Relaxed structures from a DFT study of interstitial As in SiO2 (P3221)

They can include metastable forms and reference structures, such as a clean host or a free molecule. Learned potentials proposed many of the starting structures, and made any amorphous part.

A periodic cell (AsO108Si54, atomic moments summing to 0.5 μB), relaxed in r2SCAN:
163
Lattice="7.3794 -4.2605 -10.8317 0 8.521 -10.8317 7.3794 4.2605 10.8317" pbc="T T T"
O 8.813 5.388 -17.335
O 5.776 3.632 -16.873
Si 6.269 2.243 -16.221
O 7.745 2.463 -15.621
O 7.708 6.006 -15.031
Si 8.7 2 -14.408
Si 11.198 6.24 -14.382
Si 6.24 6.263 -14.419
O 8.168 0.627 -13.753
O 5.706 4.893 -13.766
O 10.649 4.866 -13.74
O 8.72 3.145 -13.272
O 6.316 7.403 -13.273
O 11.34 7.334 -13.198
Si 7.22 0.005 -12.6
Si 9.681 4.25 -12.6
Si 4.777 4.279 -12.598
O 8.768 5.417 -11.974
O 6.292 1.142 -11.931
O 3.847 5.421 -11.947
O 8.146 -0.653 -11.452
O 10.56 3.577 -11.424
O 5.722 3.663 -11.444
O 3.264 7.917 -11.447
O 8.154 7.893 -11.396
O 13.187 8.154 -11.441
Si 6.222 2.281 -10.787
Si 3.777 6.539 -10.783
Si 8.699 6.506 -10.784
Si 13.762 6.797 -10.795
Si 11.039 2.234 -10.675
O 7.686 2.513 -10.152
O 10.159 6.724 -10.14
O 5.228 6.775 -10.12
O 12.714 6.15 -9.764
O 7.71 -2.546 -9.67
O 7.682 5.971 -9.655
O 5.214 1.83 -9.606
O 2.766 6.034 -9.626
O 10.126 1.873 -9.397
Si 11.269 6.219 -9.081
Si 6.246 -2.31 -9.047
Si 3.732 2.057 -9.007
Si 6.247 6.244 -8.981
Si 1.33 6.317 -8.952
Si 8.614 2.103 -8.899
O 10.95 4.695 -8.592
O 8.128 9.169 -8.479
O 3.244 9.105 -8.354
O 13.118 9.086 -8.407
O 5.715 4.864 -8.341
O 8.05 0.772 -8.205
O 6.333 -1.209 -7.873
O 3.752 3.195 -7.853
O 8.697 3.337 -7.853
O 11.337 7.281 -7.859
O 6.368 7.344 -7.803
O 1.469 7.288 -7.674
Si 9.904 4.318 -7.413
Si 4.787 4.234 -7.178
Si 12.213 8.472 -7.219
Si 7.281 8.553 -7.249
Si 7.173 -0.058 -7.136
O 9.279 5.765 -7.085
Si 2.371 8.505 -7.133
O 11.236 1.149 -6.588
O 11.262 9.614 -6.591
O 6.325 9.663 -6.579
O 13.662 5.368 -6.541
O 6.099 0.901 -6.416
O 3.991 5.411 -6.422
O 3.273 -0.664 -6.092
O 5.726 3.448 -6.13
O 0.843 3.646 -6.147
O 10.648 3.671 -6.13
O 8.324 8.023 -6.127
O 8.18 -0.655 -6.024
O 3.342 7.935 -5.981
Si 9.014 6.616 -5.73
Si 11.18 2.298 -5.455
Si 3.793 -2.041 -5.432
Si 6.184 2.112 -5.358
Si 1.331 2.283 -5.436
Si 8.724 -2.01 -5.348
Si 3.837 6.562 -5.302
O 10.347 6.932 -4.863
O 5.246 -1.785 -4.772
O 7.7 2.214 -4.813
O 2.798 2.507 -4.796
O 12.639 2.573 -4.823
O 10.168 -1.742 -4.68
As 7.74 5.091 -4.647
O 5.233 6.915 -4.579
O 10.204 1.803 -4.266
O 10.161 10.244 -4.273
O 2.798 6.036 -4.178
O 12.68 6.036 -4.177
O 5.252 10.242 -4.24
O 5.232 1.844 -4.091
Si 8.742 1.931 -3.605
Si 3.722 2.02 -3.562
Si 13.611 2.06 -3.636
Si 11.191 6.326 -3.618
Si 8.704 10.482 -3.625
O 7.533 6.351 -3.354
Si 5.946 6.565 -3.171
O 3.23 0.604 -2.975
O 13.074 0.662 -3.038
O 10.553 4.96 -3.039
O 8.143 9.101 -3.008
O 8.294 0.565 -2.88
O 5.306 5.188 -2.654
O 8.776 3.109 -2.485
O 3.672 3.126 -2.388
O 13.647 3.151 -2.444
O 11.223 7.394 -2.409
O 8.804 11.582 -2.44
O 5.899 7.804 -2.146
Si 2.321 -0.03 -1.8
Si 7.271 -0.007 -1.764
Si 12.199 0.062 -1.819
Si 9.704 4.274 -1.838
Si 7.22 8.667 -1.749
Si 4.507 4.265 -1.616
O 1.37 1.116 -1.183
O 6.331 1.16 -1.168
O 11.196 1.17 -1.218
O 8.769 5.341 -1.089
O 6.619 10.018 -1.147
O 3.488 5.232 -0.838
O 10.715 3.672 -0.73
O 8.123 7.881 -0.668
O 5.567 3.606 -0.597
Si 1.317 2.222 -0.007
Si 6.199 2.257 0.01
Si 11.167 2.285 -0.046
Si 8.676 6.523 -0.002
O 2.78 2.444 0.638
O 12.619 2.472 0.632
O 7.655 2.582 0.62
O 5.189 6.665 0.639
O 10.132 6.806 0.637
O 7.772 11.331 0.8
O 10.126 1.82 1.098
O 5.236 1.694 1.185
O 7.684 6.039 1.179
Si 3.775 1.958 1.82
Si 8.672 2.043 1.755
Si 6.218 6.232 1.81
O 8.071 9.185 2.378
O 5.735 4.841 2.467
O 10.602 4.924 2.458
O 3.838 3.099 2.967
O 8.758 3.12 2.954
O 6.27 7.367 2.962
Si 4.776 4.24 3.619
Si 9.697 4.25 3.614
Si 7.213 8.521 3.578
O 8.756 5.365 4.296
O 5.686 3.623 4.8
Si 6.243 2.247 5.429
O 7.705 2.51 6.058
O 7.709 6.115 6.587

A periodic cell (AsO48Si24, atomic moments summing to 0.6 μB), relaxed in r2SCAN:
73
Lattice="-4.9196 -8.521 0 -9.8392 0 0 0 0 -10.8317" pbc="T T T"
Si -3.746 -6.308 -10.758
Si -6.155 -1.975 -10.823
Si -1.3 -1.859 -10.764
O -7.162 -6.223 -10.315
O -9.649 -1.551 -10.215
O -12.139 -6.003 -10.116
O -4.73 -1.737 -10.115
O -4.718 -6.998 -9.664
O -9.65 -6.803 -9.747
O -7.224 -2.504 -9.735
O -2.246 -2.318 -9.542
Si -6.202 -6.679 -9.101
Si -8.681 -2.222 -9.106
Si -11.073 -6.558 -9.038
Si -3.738 -2.227 -8.936
O -9.314 -3.607 -8.591
O -11.596 -7.971 -8.463
O -4.205 -3.667 -8.394
O -6.785 -7.972 -8.336
O -6.112 -5.478 -8.049
O -8.565 -1.197 -7.858
O -10.942 -5.503 -7.82
O -3.735 -1.155 -7.722
Si -5.145 -4.428 -7.318
Si -10.02 -4.28 -7.305
Si -7.488 -0.161 -7.275
Si -2.737 -0.044 -7.108
O -6.133 -3.43 -6.57
O -10.927 -3.198 -6.528
O -13.144 -7.605 -6.351
O -8.538 -7.421 -6.368
O -6.383 -0.993 -6.397
O -4.171 -5.161 -6.281
O -8.864 -4.824 -6.323
O -1.747 -0.706 -6.015
Si -13.394 -6.33 -5.391
Si -8.433 -6.09 -5.431
Si -6.019 -2.325 -5.39
Si -10.957 -2.054 -5.386
O -6.92 -5.977 -4.892
O -4.461 -2.469 -4.906
O -9.473 -1.754 -4.83
O -12.063 -5.736 -4.696
As -5.944 -0.02 -4.567
O -7.141 -2.808 -4.312
O -4.553 -6.794 -4.205
O -9.39 -6.111 -4.123
O -1.994 -2.564 -4.124
Si -6.031 -6.484 -3.638
Si -10.942 -6.211 -3.619
Si -3.511 -2.445 -3.593
Si -8.477 -2.209 -3.637
O -6.651 -7.831 -3
O -11.276 -7.569 -2.674
O -3.934 -3.695 -2.677
O -9.093 -3.376 -2.741
O -3.626 -1.094 -2.684
O -8.232 -0.92 -2.692
O -5.996 -5.333 -2.505
O -11.045 -5.117 -2.437
Si -7.664 -8.484 -1.924
Si -12.388 -8.373 -1.778
Si -5.099 -4.253 -1.715
Si -10.066 -4.103 -1.698
O -8.654 -7.358 -1.319
O -13.438 -7.313 -1.187
O -6.038 -3.043 -1.198
O -11.052 -3.056 -0.99
O -1.895 -0.567 -0.685
O -9.128 -4.856 -0.613
O -6.661 -0.567 -0.59
O -4.399 -4.928 -0.428
Si -8.655 -6.304 -0.089

A periodic cell (AsO108Si54, charge +2, atomic moments summing to 0.6 μB), relaxed in r2SCAN:
163
Lattice="7.3794 -4.2605 -10.8317 0 8.521 -10.8317 7.3794 4.2605 10.8317" pbc="T T T"
O 8.669 5.384 -17.29
O 5.691 3.717 -16.804
Si 6.24 2.337 -16.16
O 10.039 6.697 -15.452
O 7.67 2.61 -15.42
O 7.52 6.038 -14.983
Si 6.01 6.457 -14.532
Si 8.779 1.939 -14.44
Si 11.206 6.278 -14.416
O 8.209 0.596 -13.779
O 10.854 4.838 -13.763
O 5.394 5.035 -13.822
O 6.109 7.501 -13.33
O 9.101 2.999 -13.211
O 11.238 7.37 -13.234
As 7.186 4.637 -12.762
Si 4.432 4.284 -12.667
Si 7.237 -0.028 -12.647
Si 10.074 4.136 -12.584
O 6.294 1.163 -12.06
O 8.997 5.235 -11.916
O 3.619 5.363 -11.865
O 5.712 3.665 -11.697
O 8.176 7.733 -11.678
O 3.223 7.92 -11.46
O 8.124 -0.61 -11.436
O 13.108 7.935 -11.445
O 10.909 3.636 -11.345
Si 6.215 2.221 -10.87
Si 8.678 -1.995 -10.809
Si 8.774 6.521 -10.828
Si 3.71 6.569 -10.755
O 5.243 6.696 -10.266
O 7.664 2.54 -10.248
O 10.191 6.824 -10.174
O 7.695 5.967 -9.772
O 10.119 1.739 -9.678
O 5.181 1.845 -9.732
O 12.634 6.024 -9.66
O 7.71 -2.485 -9.61
O 2.786 6.127 -9.524
Si 3.713 2.056 -9.067
Si 6.248 6.238 -9.075
Si 6.234 -2.26 -8.999
Si 8.663 1.999 -9.044
Si 1.282 6.309 -8.958
Si 11.188 6.265 -9.002
O 8.107 0.633 -8.391
O 5.751 4.84 -8.445
O 10.592 4.888 -8.42
O 8.193 9.147 -8.408
O 13.088 9.138 -8.356
O 3.169 9.214 -8.326
O 8.724 3.132 -7.905
O 3.814 3.155 -7.898
O 6.332 7.378 -7.944
O 6.27 -1.142 -7.828
O 11.251 7.349 -7.813
O 1.298 7.428 -7.795
Si 4.78 4.281 -7.267
Si 7.237 8.533 -7.258
Si 7.202 0.008 -7.195
Si 9.656 4.273 -7.248
Si 12.147 8.535 -7.191
Si 2.258 8.56 -7.166
O 3.882 5.488 -6.701
O 6.284 1.17 -6.565
O 11.231 1.194 -6.619
O 8.688 5.406 -6.633
O 6.297 9.678 -6.621
O 11.15 9.676 -6.621
O 13.713 5.477 -6.484
O 3.133 -0.559 -6.111
O 5.661 3.666 -6.065
O 10.59 3.671 -6.075
O 8.144 7.908 -6.078
O 8.109 -0.622 -5.993
O 0.805 3.728 -5.972
O 3.225 7.938 -6.027
Si 3.648 -1.948 -5.511
Si 3.792 6.532 -5.478
Si 8.654 6.514 -5.456
Si 1.297 2.298 -5.41
Si 6.206 2.297 -5.408
Si 11.128 2.289 -5.437
Si 8.611 -2 -5.329
O 5.135 -1.634 -4.932
O 10.146 6.711 -4.862
O 2.766 2.482 -4.78
O 12.576 2.528 -4.77
O 7.663 2.57 -4.773
O 5.233 6.753 -4.8
O 2.777 5.925 -4.367
O 10.112 1.761 -4.295
O 5.243 10.306 -4.282
O 10.145 10.317 -4.256
O 5.226 1.767 -4.235
O 7.694 6.034 -4.25
O 12.605 6.11 -4.157
Si 11.08 6.215 -3.654
Si 3.758 1.999 -3.604
Si 8.666 2.014 -3.634
Si 13.588 1.998 -3.628
Si 6.225 6.261 -3.621
Si 8.667 10.541 -3.62
O 3.231 0.619 -2.953
O 8.1 0.615 -3.041
O 13.068 0.623 -2.97
O 10.585 4.846 -2.991
O 5.709 4.878 -2.972
O 8.153 9.147 -2.994
O 13.667 3.119 -2.462
O 6.257 7.4 -2.472
O 11.002 7.361 -2.474
O 3.823 3.123 -2.445
O 8.757 3.068 -2.412
O 8.737 11.641 -2.44
Si 7.192 0.017 -1.856
Si 2.278 0.017 -1.797
Si 12.165 0.02 -1.777
Si 4.785 4.245 -1.807
Si 9.673 4.239 -1.792
Si 7.204 8.537 -1.83
O 1.336 1.153 -1.151
O 6.295 9.699 -1.178
O 6.324 1.115 -1.098
O 11.212 1.151 -1.136
O 3.87 5.395 -1.137
O 8.74 5.386 -1.146
O 8.126 7.899 -0.669
O 5.705 3.624 -0.637
O 10.657 3.667 -0.645
Si 6.224 2.261 0.036
Si 11.168 2.286 0.016
Si 8.685 6.541 -0.017
Si 6.254 10.802 0.005
Si 3.873 6.434 0.094
O 10.173 6.846 0.548
O 2.777 2.508 0.619
O 7.693 2.509 0.635
O 12.636 2.508 0.649
O 7.715 11.029 0.648
O 5.309 6.644 0.748
O 5.215 1.748 1.193
O 10.163 1.818 1.191
O 7.792 6.069 1.243
Si 3.752 2.033 1.818
Si 8.69 2.031 1.805
Si 6.339 6.247 1.918
O 10.555 4.93 2.377
O 5.844 4.85 2.536
O 8.151 9.179 2.497
O 3.831 3.188 2.939
O 8.679 3.167 2.951
O 6.33 7.398 3.056
Si 9.602 4.339 3.549
Si 4.792 4.287 3.62
Si 7.242 8.573 3.686
O 8.701 5.509 4.189
O 5.663 3.653 4.813
Si 6.243 2.272 5.382
O 7.702 2.516 6.018
O 7.669 6.021 6.564

A periodic cell (AsO108Si54, charge +2, atomic moments summing to 0.6 μB), relaxed in r2SCAN:
163
Lattice="7.3794 -4.2605 -10.8317 0 8.521 -10.8317 7.3794 4.2605 10.8317" pbc="T T T"
O 8.735 5.409 -17.398
Si 6.234 2.169 -16.341
O 7.691 2.408 -15.702
O 7.693 6.052 -15.054
Si 8.683 1.951 -14.491
Si 6.219 6.277 -14.454
Si 11.143 6.24 -14.438
O 8.142 0.577 -13.847
O 5.709 4.878 -13.832
O 10.61 4.864 -13.786
O 8.763 3.067 -13.311
O 6.208 7.412 -13.308
O 11.215 7.356 -13.268
Si 7.209 -0.012 -12.661
Si 9.665 4.23 -12.651
Si 4.775 4.251 -12.667
O 6.276 1.156 -12.054
O 8.705 5.342 -11.991
O 3.827 5.392 -12.025
O 8.075 7.901 -11.561
O 8.153 -0.596 -11.486
O 10.636 3.626 -11.46
O 5.705 3.651 -11.488
O 3.261 7.913 -11.472
O 13.133 7.952 -11.542
Si 6.222 2.257 -10.875
Si 3.792 6.522 -10.867
Si 8.591 6.536 -10.912
Si 11.11 2.23 -10.826
Si 13.577 6.587 -10.828
O 7.702 2.475 -10.256
O 10.06 6.874 -10.327
O 5.247 6.746 -10.214
O 7.681 -2.499 -9.692
O 5.248 1.759 -9.685
O 2.779 6.045 -9.703
O 7.693 6.048 -9.664
O 12.472 6.203 -9.671
O 10.149 1.793 -9.62
Si 6.223 -2.232 -9.061
Si 10.99 6.513 -9.103
Si 3.789 1.996 -9.043
Si 8.642 2.008 -9.041
Si 1.35 6.289 -9.032
Si 6.226 6.272 -9.021
O 8.165 0.644 -8.36
As 12.222 3.865 -8.354
O 5.731 4.878 -8.381
O 10.473 5.077 -8.386
O 3.227 9.136 -8.384
O 8.191 9.128 -8.375
O 13.043 9.174 -8.424
O 6.293 -1.128 -7.884
O 3.824 3.139 -7.901
O 8.692 3.191 -7.93
O 6.29 7.397 -7.861
O 11.028 7.563 -7.915
O 1.386 7.363 -7.834
Si 12.116 8.572 -7.254
Si 7.215 0.005 -7.213
Si 4.76 4.274 -7.238
Si 9.521 4.333 -7.194
Si 2.307 8.533 -7.199
Si 7.217 8.553 -7.223
O 11.288 1.226 -6.681
O 6.274 1.156 -6.59
O 13.7 5.199 -6.642
O 3.835 5.445 -6.626
O 6.283 9.715 -6.606
O 8.622 5.449 -6.522
O 11.229 9.677 -6.517
O 10.608 3.697 -6.155
O 13.068 7.745 -6.242
O 8.159 -0.605 -6.053
O 3.227 -0.603 -6.031
O 0.96 3.642 -5.992
O 5.652 3.649 -6.045
O 3.24 7.926 -6.027
O 8.131 7.963 -6.021
Si 11.147 2.297 -5.467
Si 3.753 -1.976 -5.372
Si 8.688 -1.985 -5.406
Si 1.386 2.204 -5.364
Si 6.227 2.277 -5.429
Si 3.772 6.528 -5.426
Si 8.648 6.596 -5.361
O 7.713 2.556 -4.856
O 10.156 -1.762 -4.777
O 5.23 -1.744 -4.789
O 12.61 2.564 -4.84
O 5.223 6.752 -4.759
O 10.152 6.759 -4.808
O 2.84 2.429 -4.736
O 12.601 5.954 -4.361
O 10.134 1.77 -4.34
O 2.768 5.979 -4.281
O 5.308 1.753 -4.206
O 7.694 6.105 -4.165
O 5.227 10.225 -4.226
O 10.136 10.293 -4.204
Si 8.673 2.004 -3.677
Si 13.586 2.014 -3.651
Si 11.17 6.227 -3.665
Si 3.844 1.948 -3.566
Si 6.207 6.28 -3.572
Si 8.67 10.527 -3.573
O 8.108 0.63 -3.054
O 13.015 0.631 -3.061
O 10.682 4.809 -3.071
O 3.293 0.563 -2.967
O 5.724 4.868 -2.957
O 8.12 9.159 -2.905
O 8.772 3.1 -2.497
O 13.648 3.099 -2.459
O 11.265 7.33 -2.49
O 3.891 3.068 -2.393
O 6.224 7.382 -2.382
O 8.732 11.652 -2.414
Si 7.16 0.041 -1.881
Si 9.733 4.24 -1.893
Si 2.324 0.004 -1.801
Si 12.138 0.018 -1.85
Si 4.831 4.22 -1.786
Si 7.177 8.528 -1.759
O 8.841 5.469 -1.347
O 1.412 1.18 -1.187
O 6.266 1.203 -1.212
O 11.212 1.154 -1.184
O 3.922 5.385 -1.109
O 6.229 9.633 -1.058
O 10.608 3.656 -0.67
O 5.761 3.684 -0.58
O 8.101 7.879 -0.59
Si 8.76 6.49 -0.117
Si 1.312 2.283 -0.012
Si 6.239 2.254 0.013
Si 11.152 2.279 -0.023
O 7.704 2.465 0.64
O 12.617 2.54 0.598
O 10.163 6.743 0.61
O 2.762 2.534 0.651
O 7.63 11.004 0.712
O 5.2 6.785 0.876
O 7.753 5.783 0.974
O 5.218 1.759 1.164
O 10.177 1.767 1.163
Si 3.755 1.992 1.804
Si 8.714 1.986 1.805
Si 6.42 5.982 1.768
O 10.638 4.884 2.445
O 8.298 9.113 2.435
O 5.802 4.716 2.473
O 6.617 7.2 2.917
O 3.818 3.11 2.982
O 8.764 3.121 2.958
Si 4.767 4.211 3.647
Si 9.706 4.256 3.606
Si 7.494 8.47 3.638
O 8.762 5.413 4.238
O 5.644 3.649 4.867
Si 6.214 2.248 5.449
O 7.673 2.492 6.082
O 7.681 6.024 6.57

A periodic cell (AsO48Si24, charge +2, atomic moments summing to 0.6 μB), relaxed in r2SCAN:
73
Lattice="-4.9196 -8.521 0 -9.8392 0 0 0 0 -10.8317" pbc="T T T"
Si -8.671 -6.177 -10.657
Si -6.098 -2.018 -10.662
O -12.043 -6.34 -10.324
O -9.617 -1.644 -10.183
O -7.159 -5.992 -10.15
O -4.715 -1.702 -9.911
O -4.72 -6.885 -9.786
O -2.222 -2.556 -9.783
O -7.216 -2.585 -9.649
O -9.595 -6.769 -9.481
Si -6.128 -6.599 -9.058
Si -11.139 -6.647 -9.015
Si -3.595 -2.373 -8.959
Si -8.673 -2.283 -9.016
O -6.689 -7.992 -8.469
O -4.064 -3.835 -8.465
O -9.342 -3.642 -8.459
O -11.615 -8.01 -8.305
O -11.228 -5.439 -7.934
O -5.961 -5.55 -7.844
O -8.557 -1.259 -7.765
O -3.365 -1.407 -7.685
Si -10.175 -4.397 -7.307
Si -5.016 -4.378 -7.277
Si -2.492 -0.144 -7.2
Si -7.612 -0.113 -7.134
O -5.903 -3.14 -6.735
O -8.362 -7.622 -6.429
O -13.456 -7.504 -6.439
O -11.046 -3.342 -6.421
O -9.137 -5.094 -6.292
O -1.344 -0.689 -6.163
O -4.136 -4.933 -6.036
O -6.662 -0.741 -5.976
Si -8.561 -6.346 -5.478
Si -10.892 -2.098 -5.457
Si -5.957 -2.108 -5.51
Si -3.64 -6.305 -5.365
O -4.503 -1.816 -4.868
O -7.138 -5.905 -4.833
O -12.037 -6.1 -4.69
O -9.415 -2.054 -4.694
O -6.853 -2.799 -4.322
O -9.52 -6.724 -4.238
O -4.71 -6.69 -4.17
O -2.005 -2.113 -4.103
Si -10.958 -6.491 -3.559
Si -6.168 -6.246 -3.625
Si -8.255 -2.578 -3.631
Si -3.583 -2.118 -3.589
As -0.366 -0.558 -3.12
O -3.966 -3.508 -2.886
O -11.36 -7.878 -2.834
O -6.709 -7.636 -2.811
O -8.838 -3.802 -2.805
O -8.203 -1.251 -2.624
O -10.927 -5.314 -2.453
O -6.055 -5.104 -2.531
O -3.678 -0.922 -2.504
Si -4.966 -4.165 -1.787
Si -7.398 -0.057 -1.774
Si -7.762 -8.355 -1.682
Si -9.991 -4.23 -1.724
O -13.529 -7.598 -1.299
O -10.862 -2.933 -1.292
O -8.691 -7.237 -1.065
O -5.838 -3.049 -1.041
O -4.095 -5.038 -0.762
O -1.834 -0.533 -0.632
O -6.626 -0.65 -0.52
O -9.257 -4.795 -0.41
Si -13.529 -6.444 -0.103
Si -1.215 -1.925 -0.025

A periodic cell (AsO48Si24, charge +1), relaxed in r2SCAN:
73
Lattice="-4.9196 -8.521 0 -9.8392 0 0 0 0 -10.8317" pbc="T T T"
O -9.438 -2.246 -10.256
O -7.277 -5.649 -10.171
O -4.571 -1.792 -10.239
O -12.009 -5.957 -10.138
O -4.752 -6.022 -9.698
O -2.209 -2.836 -9.75
O -6.928 -2.726 -9.677
O -9.572 -6.741 -9.63
Si -3.57 -2.276 -9.068
As -0.303 -0.324 -9.116
Si -11.028 -6.511 -8.988
Si -6.204 -5.976 -9.04
Si -8.382 -2.604 -9.039
O -11.541 -7.935 -8.424
O -6.579 -7.481 -8.404
O -8.91 -3.883 -8.254
O -4.152 -3.489 -8.206
O -3.364 -1.001 -8.1
O -8.391 -1.312 -7.997
O -10.955 -5.443 -7.776
O -6.225 -5.027 -7.762
Si -7.464 -8.411 -7.303
Si -7.541 -0.075 -7.291
Si -9.974 -4.352 -7.108
Si -5.07 -4.135 -7.061
O -13.569 -7.547 -6.749
O -8.475 -7.396 -6.585
O -10.821 -3.082 -6.595
O -5.857 -3.022 -6.241
O -1.524 -0.518 -6.221
O -4.161 -5.034 -6.096
O -6.655 -0.582 -6.061
O -9.139 -4.972 -5.876
Si -13.53 -6.458 -5.527
Si -10.916 -1.902 -5.493
Si -8.586 -6.384 -5.321
Si -6.032 -1.806 -5.216
O -12.025 -6.352 -4.976
O -9.483 -1.67 -4.791
O -7.134 -6.209 -4.655
O -4.606 -1.37 -4.599
O -2.159 -2.312 -4.375
O -4.641 -6.933 -4.317
O -9.599 -6.97 -4.209
O -7.037 -2.263 -4.048
Si -11.095 -6.645 -3.692
Si -6.028 -6.624 -3.557
Si -3.556 -2.108 -3.607
Si -8.564 -2.159 -3.548
O -4.174 -3.541 -3.21
O -9.05 -3.609 -3.032
O -6.432 -7.967 -2.756
O -11.645 -7.877 -2.815
O -11.07 -5.316 -2.783
O -5.879 -5.42 -2.498
O -3.343 -1.242 -2.256
O -8.645 -1.095 -2.328
Si -10.089 -4.309 -2.02
Si -4.962 -4.207 -1.97
Si -12.581 -8.518 -1.662
Si -2.434 -0.086 -1.608
O -11.011 -3.175 -1.332
O -5.923 -3.132 -1.244
O -8.286 -7.496 -0.937
O -13.49 -7.387 -0.944
O -3.856 -4.759 -0.93
O -9.287 -5.06 -0.846
O -6.705 -0.705 -0.558
O -1.506 -0.748 -0.4
Si -8.627 -6.242 0.001
Si -3.609 -6.058 -0.015
Si -10.989 -2.306 0
Si -6.024 -2.07 -0.041

A periodic cell (AsO48Si24, charge +3), relaxed in HSE06:
73
Lattice="-4.9196 -8.521 0 -9.8392 0 0 0 0 -10.8317" pbc="T T T"
Si -6.085 -1.989 -10.828
O -11.791 -5.903 -10.463
O -9.506 -1.791 -10.258
O -4.584 -1.745 -10.309
O -6.848 -6.094 -10.216
O -9.335 -6.945 -9.834
O -2.12 -2.45 -9.671
O -7.043 -2.183 -9.529
O -4.267 -6.801 -9.408
Si -10.754 -6.424 -9.32
Si -3.597 -2.174 -9.113
Si -8.546 -2.041 -9.012
Si -5.981 -6.467 -8.937
O -11.61 -7.664 -8.691
O -4.142 -3.518 -8.412
Si -13.124 -7.623 -8.251
O -6.384 -7.845 -8.24
O -10.603 -5.29 -8.214
O -8.956 -3.217 -8.028
O -3.514 -1.024 -7.985
O -8.697 -0.643 -8.033
O -5.901 -5.303 -7.858
Si -9.898 -4.252 -7.228
Si -5.088 -4.045 -7.242
Si -2.534 -0.03 -7.223
O -13.35 -6.94 -6.805
O -6.099 -2.94 -6.652
O -8.356 -7.469 -6.486
O -11.082 -3.426 -6.498
O -1.577 -0.841 -6.156
O -9.007 -4.96 -6.108
O -4.171 -4.539 -5.99
As -8.853 -0.425 -5.772
O -7.2 -0.787 -5.681
Si -3.582 -5.916 -5.463
Si -8.531 -6.312 -5.379
Si -1.344 -2.263 -5.422
Si -6.246 -2.111 -5.288
O -11.984 -5.854 -4.786
O -9.586 -2.036 -4.815
O -7.101 -6.016 -4.712
O -4.829 -1.719 -4.668
O -4.59 -6.709 -4.468
O -9.605 -6.794 -4.278
O -7.154 -2.857 -4.187
O -2.347 -2.571 -4.248
Si -6.02 -6.544 -3.658
Si -11.045 -6.528 -3.627
Si -8.567 -2.524 -3.514
Si -3.765 -2.213 -3.542
O -6.377 -8.019 -3.111
O -11.737 -7.904 -3.136
O -9.175 -3.845 -2.928
O -4.258 -3.544 -2.801
O -8.525 -1.232 -2.561
O -3.537 -1.028 -2.501
O -5.917 -5.503 -2.442
O -10.962 -5.575 -2.326
Si -7.58 -0.079 -1.9
Si -2.45 0 -1.925
Si -10.043 -4.417 -1.689
Si -5.158 -4.298 -1.704
O -8.167 -7.247 -1.359
O -13.404 -7.5 -1.097
O -10.955 -3.231 -1.12
O -6.168 -3.289 -0.961
O -6.558 -0.701 -0.839
O -1.592 -0.662 -0.738
O -4.221 -4.961 -0.545
O -9.003 -4.913 -0.549
Si -13.275 -6.256 -0.106
Si -8.315 -6.298 -0.09
Si -10.983 -2.037 -0.044

A periodic cell (AsO48Si24, charge +2, net moment 1 μB), relaxed in HSE06:
73
Lattice="-4.9196 -8.521 0 -9.8392 0 0 0 0 -10.8317" pbc="T T T"
O -4.638 -1.722 -10.251
O -9.568 -2.222 -10.162
O -12.062 -5.898 -10.129
O -7.199 -5.699 -10.147
O -4.759 -6.569 -9.761
As -9.581 -0.154 -9.818
O -9.59 -6.714 -9.733
O -6.996 -2.665 -9.723
O -2.246 -2.595 -9.7
Si -3.681 -2.217 -9.055
Si -11.004 -6.446 -9.028
Si -6.228 -6.232 -9.003
Si -8.402 -2.559 -9.015
O -6.696 -7.682 -8.474
O -11.554 -7.843 -8.432
O -4.213 -3.549 -8.352
O -8.487 -1.085 -8.211
O -8.809 -3.789 -8.133
O -3.526 -1.043 -7.975
O -10.886 -5.359 -7.854
O -6.039 -5.263 -7.772
Si -7.551 -8.424 -7.291
Si -7.542 -0.002 -7.299
Si -9.954 -4.307 -7.079
Si -5.013 -4.2 -7.121
O -13.525 -7.479 -6.709
O -8.502 -7.339 -6.601
O -10.829 -3.043 -6.631
O -5.905 -3.132 -6.347
O -6.693 -0.706 -6.166
O -1.607 -0.541 -6.231
O -3.997 -4.939 -6.126
O -9.175 -4.943 -5.834
Si -13.441 -6.368 -5.51
Si -1.14 -1.9 -5.497
Si -8.549 -6.341 -5.333
Si -6.089 -1.932 -5.3
O -11.926 -6.322 -4.976
O -9.557 -1.626 -4.794
O -7.078 -6.119 -4.734
O -4.683 -1.511 -4.639
O -2.21 -2.381 -4.401
O -4.576 -6.773 -4.299
O -9.496 -6.961 -4.184
O -7.128 -2.368 -4.157
Si -11.004 -6.681 -3.706
Si -6.009 -6.542 -3.608
Si -8.62 -2.162 -3.596
Si -3.597 -2.156 -3.629
O -4.143 -3.576 -3.099
O -9.169 -3.571 -3.046
O -11.555 -7.986 -2.942
O -6.423 -7.923 -2.879
O -11.022 -5.454 -2.663
O -5.942 -5.391 -2.479
O -8.612 -1.093 -2.369
O -3.35 -1.203 -2.339
Si -10.073 -4.361 -1.991
Si -5.062 -4.171 -1.925
Si -12.523 -8.506 -1.781
Si -2.404 -0.062 -1.736
O -6.012 -3.033 -1.298
O -11.087 -3.339 -1.243
O -13.397 -7.279 -1.135
O -8.203 -7.495 -0.969
O -9.13 -5.005 -0.86
O -4.11 -4.706 -0.714
O -1.382 -0.768 -0.604
O -6.753 -0.625 -0.559
Si -3.606 -6.061 -0.068
Si -11.08 -2.311 -0.054
Si -6.076 -2.004 -0.07
Si -8.549 -6.241 -0.032
